Relaxed structures: Sc6Ga2O

In Sc6Ga2O, a fraction x of the Ga atoms was replaced by Al. Every composition used one cell of 9 atoms with 2 of these sites, and the atoms and the lattice relaxed.

Sc6Ga2O (Fm-3m), relaxed in PBEsol (our DFT code):
{"group": "Fm-3m", "cell": {"a": 8.657}, "sites": [["Ga", "8c", 0.25, 0.25, 0.25], ["O", "4a", 0, 0, 0], ["Sc", "24e", 0, 0, 0.2485]]}

Sc6Ga2O (Fm-3m), relaxed in WC (Quantum ESPRESSO):
{"group": "Fm-3m", "cell": {"a": 8.658}, "sites": [["Ga", "8c", 0.25, 0.25, 0.25], ["O", "4a", 0, 0, 0], ["Sc", "24e", 0, 0, 0.2489]]}

Sc6Ga2O (Fm-3m), relaxed in SCAN+rVV10 (VASP):
{"group": "Fm-3m", "cell": {"a": 8.721}, "sites": [["Ga", "8c", 0.25, 0.25, 0.25], ["O", "4a", 0, 0, 0], ["Sc", "24e", 0, 0, 0.2496]]}

Sc6Ga2O (Fm-3m), relaxed in HSE06 (our DFT code):
{"group": "Fm-3m", "cell": {"a": 8.758}, "sites": [["Ga", "8c", 0.25, 0.25, 0.25], ["O", "4a", 0, 0, 0], ["Sc", "24e", 0, 0, 0.2478]]}

Sc6AlGaO (F-43m), relaxed in PBEsol (our DFT code):
{"group": "F-43m", "cell": {"a": 8.703}, "sites": [["Al", "4d", 0.25, 0.25, 0.75], ["Ga", "4c", 0.25, 0.25, 0.25], ["O", "4a", 0, 0, 0], ["Sc", "24f", 0, 0, 0.248]]}

Sc6AlGaO (F-43m), relaxed in WC (Quantum ESPRESSO):
{"group": "F-43m", "cell": {"a": 8.705}, "sites": [["Al", "4d", 0.25, 0.25, 0.75], ["Ga", "4c", 0.25, 0.25, 0.25], ["O", "4a", 0, 0, 0], ["Sc", "24f", 0, 0, 0.2484]]}

Sc6AlGaO (F-43m), relaxed in SCAN+rVV10 (VASP):
{"group": "F-43m", "cell": {"a": 8.763}, "sites": [["Al", "4d", 0.25, 0.25, 0.75], ["Ga", "4c", 0.25, 0.25, 0.25], ["O", "4a", 0, 0, 0], ["Sc", "24f", 0, 0, 0.2493]]}

Sc6AlGaO (F-43m), relaxed in HSE06 (our DFT code):
{"group": "F-43m", "cell": {"a": 8.798}, "sites": [["Al", "4d", 0.25, 0.25, 0.75], ["Ga", "4c", 0.25, 0.25, 0.25], ["O", "4a", 0, 0, 0], ["Sc", "24f", 0, 0, 0.2475]]}

Sc6AlGaO (F-43m), relaxed in LDA (CP2K):
{"group": "F-43m", "cell": {"a": 8.595}, "sites": [["Al", "4d", 0.25, 0.25, 0.75], ["Ga", "4c", 0.25, 0.25, 0.25], ["O", "4a", 0, 0, 0], ["Sc", "24f", 0, 0, 0.2482]]}

Sc6Al2O (Fm-3m), relaxed in WC (Quantum ESPRESSO):
{"group": "Fm-3m", "cell": {"a": 8.749}, "sites": [["Al", "8c", 0.25, 0.25, 0.25], ["O", "4a", 0, 0, 0], ["Sc", "24e", 0, 0, 0.2479]]}

Sc6Al2O (Fm-3m), relaxed in SCAN+rVV10 (VASP):
{"group": "Fm-3m", "cell": {"a": 8.811}, "sites": [["Al", "8c", 0.25, 0.25, 0.25], ["O", "4a", 0, 0, 0], ["Sc", "24e", 0, 0, 0.2488]]}

Sc6Al2O (Fm-3m), relaxed in HSE06 (our DFT code):
{"group": "Fm-3m", "cell": {"a": 8.836}, "sites": [["Al", "8c", 0.25, 0.25, 0.25], ["O", "4a", 0, 0, 0], ["Sc", "24e", 0, 0, 0.2471]]}
